Relaxed structures: Al6P2AsSb3

In Al6P2AsSb3, every Al atom was replaced by B or In. Each began in the structure of Al6P2AsSb3, and the atoms and the lattice relaxed within its symmetry.

Al6P2AsSb3 (P3m1), relaxed in LDA (GPAW):
{"group": "P3m1", "cell": {"a": 4.087, "c": 20.255}, "sites": [["Al", "1a", 0, 0, 0.149], ["Al", "1a", 0, 0, 0.5092], ["Al", "1a", 0, 0, 0.8485], ["Al", "1c", "2/3", "1/3", 0.3292], ["Al", "1c", "2/3", "1/3", 0.6678], ["Al", "1c", "2/3", "1/3", 0.9989], ["As", "1a", 0, 0, 0.6302], ["P", "1a", 0, 0, 0.9652], ["P", "1c", "2/3", "1/3", 0.1159], ["Sb", "1a", 0, 0, 0.2792], ["Sb", "1c", "2/3", "1/3", 0.4589], ["Sb", "1c", "2/3", "1/3", 0.7978]]}

Al6P2AsSb3 (P3m1), relaxed in MS1 (VASP):
{"group": "P3m1", "cell": {"a": 4.144, "c": 20.562}, "sites": [["Al", "1a", 0, 0, 0.1489], ["Al", "1a", 0, 0, 0.5094], ["Al", "1a", 0, 0, 0.8487], ["Al", "1c", "2/3", "1/3", 0.3293], ["Al", "1c", "2/3", "1/3", 0.6678], ["Al", "1c", "2/3", "1/3", 0.999], ["As", "1a", 0, 0, 0.6301], ["P", "1a", 0, 0, 0.9648], ["P", "1c", "2/3", "1/3", 0.1153], ["Sb", "1a", 0, 0, 0.2794], ["Sb", "1c", "2/3", "1/3", 0.4592], ["Sb", "1c", "2/3", "1/3", 0.7981]]}

B6P2AsSb3 (P3m1), relaxed in PBEsol (our DFT code):
{"group": "P3m1", "cell": {"a": 3.466, "c": 17.247}, "sites": [["As", "1a", 0, 0, 0.6287], ["B", "1a", 0, 0, 0.1488], ["B", "1a", 0, 0, 0.5093], ["B", "1a", 0, 0, 0.8493], ["B", "1c", "2/3", "1/3", 0.3303], ["B", "1c", "2/3", "1/3", 0.6676], ["B", "1c", "2/3", "1/3", 0.9988], ["P", "1a", 0, 0, 0.9623], ["P", "1c", "2/3", "1/3", 0.114], ["Sb", "1a", 0, 0, 0.2814], ["Sb", "1c", "2/3", "1/3", 0.4601], ["Sb", "1c", "2/3", "1/3", 0.7992]]}

B6P2AsSb3 (P3m1), relaxed in LDA (GPAW):
{"group": "P3m1", "cell": {"a": 3.437, "c": 17.109}, "sites": [["As", "1a", 0, 0, 0.6286], ["B", "1a", 0, 0, 0.1493], ["B", "1a", 0, 0, 0.5089], ["B", "1a", 0, 0, 0.849], ["B", "1c", "2/3", "1/3", 0.3304], ["B", "1c", "2/3", "1/3", 0.6677], ["B", "1c", "2/3", "1/3", 0.9989], ["P", "1a", 0, 0, 0.9622], ["P", "1c", "2/3", "1/3", 0.1143], ["Sb", "1a", 0, 0, 0.2817], ["Sb", "1c", "2/3", "1/3", 0.46], ["Sb", "1c", "2/3", "1/3", 0.7991]]}

B6P2AsSb3 (P3m1), relaxed in MS1 (VASP):
{"group": "P3m1", "cell": {"a": 3.488, "c": 17.366}, "sites": [["As", "1a", 0, 0, 0.6288], ["B", "1a", 0, 0, 0.1486], ["B", "1a", 0, 0, 0.5096], ["B", "1a", 0, 0, 0.8495], ["B", "1c", "2/3", "1/3", 0.3304], ["B", "1c", "2/3", "1/3", 0.6675], ["B", "1c", "2/3", "1/3", 0.9988], ["P", "1a", 0, 0, 0.9617], ["P", "1c", "2/3", "1/3", 0.1135], ["Sb", "1a", 0, 0, 0.2817], ["Sb", "1c", "2/3", "1/3", 0.4605], ["Sb", "1c", "2/3", "1/3", 0.7993]]}

B6P2AsSb3 (P3m1), relaxed in HISS (our DFT code):
{"group": "P3m1", "cell": {"a": 3.457, "c": 17.192}, "sites": [["As", "1a", 0, 0, 0.6284], ["B", "1a", 0, 0, 0.1498], ["B", "1a", 0, 0, 0.5088], ["B", "1a", 0, 0, 0.8484], ["B", "1c", "2/3", "1/3", 0.3304], ["B", "1c", "2/3", "1/3", 0.6674], ["B", "1c", "2/3", "1/3", 0.9988], ["P", "1a", 0, 0, 0.9617], ["P", "1c", "2/3", "1/3", 0.1143], ["Sb", "1a", 0, 0, 0.2824], ["Sb", "1c", "2/3", "1/3", 0.4604], ["Sb", "1c", "2/3", "1/3", 0.7991]]}

In6P2AsSb3 (P3m1), relaxed in LDA (GPAW):
{"group": "P3m1", "cell": {"a": 4.342, "c": 21.49}, "sites": [["As", "1a", 0, 0, 0.6297], ["In", "1a", 0, 0, 0.1498], ["In", "1a", 0, 0, 0.5085], ["In", "1a", 0, 0, 0.8475], ["In", "1c", "2/3", "1/3", 0.3297], ["In", "1c", "2/3", "1/3", 0.6682], ["In", "1c", "2/3", "1/3", 0.9985], ["P", "1a", 0, 0, 0.9649], ["P", "1c", "2/3", "1/3", 0.117], ["Sb", "1a", 0, 0, 0.2801], ["Sb", "1c", "2/3", "1/3", 0.4585], ["Sb", "1c", "2/3", "1/3", 0.7976]]}

In6P2AsSb3 (P3m1), relaxed in MS1 (VASP):
{"group": "P3m1", "cell": {"a": 4.421, "c": 21.906}, "sites": [["As", "1a", 0, 0, 0.6296], ["In", "1a", 0, 0, 0.1508], ["In", "1a", 0, 0, 0.5085], ["In", "1a", 0, 0, 0.8464], ["In", "1c", "2/3", "1/3", 0.3303], ["In", "1c", "2/3", "1/3", 0.6682], ["In", "1c", "2/3", "1/3", 0.9982], ["P", "1a", 0, 0, 0.964], ["P", "1c", "2/3", "1/3", 0.1168], ["Sb", "1a", 0, 0, 0.281], ["Sb", "1c", "2/3", "1/3", 0.459], ["Sb", "1c", "2/3", "1/3", 0.7973]]}

In6P2AsSb3 (P3m1), relaxed in HISS (our DFT code):
{"group": "P3m1", "cell": {"a": 4.381, "c": 21.637}, "sites": [["As", "1a", 0, 0, 0.629], ["In", "1a", 0, 0, 0.1519], ["In", "1a", 0, 0, 0.5072], ["In", "1a", 0, 0, 0.8464], ["In", "1c", "2/3", "1/3", 0.3298], ["In", "1c", "2/3", "1/3", 0.6678], ["In", "1c", "2/3", "1/3", 0.9989], ["P", "1a", 0, 0, 0.9643], ["P", "1c", "2/3", "1/3", 0.1169], ["Sb", "1a", 0, 0, 0.2813], ["Sb", "1c", "2/3", "1/3", 0.459], ["Sb", "1c", "2/3", "1/3", 0.7975]]}
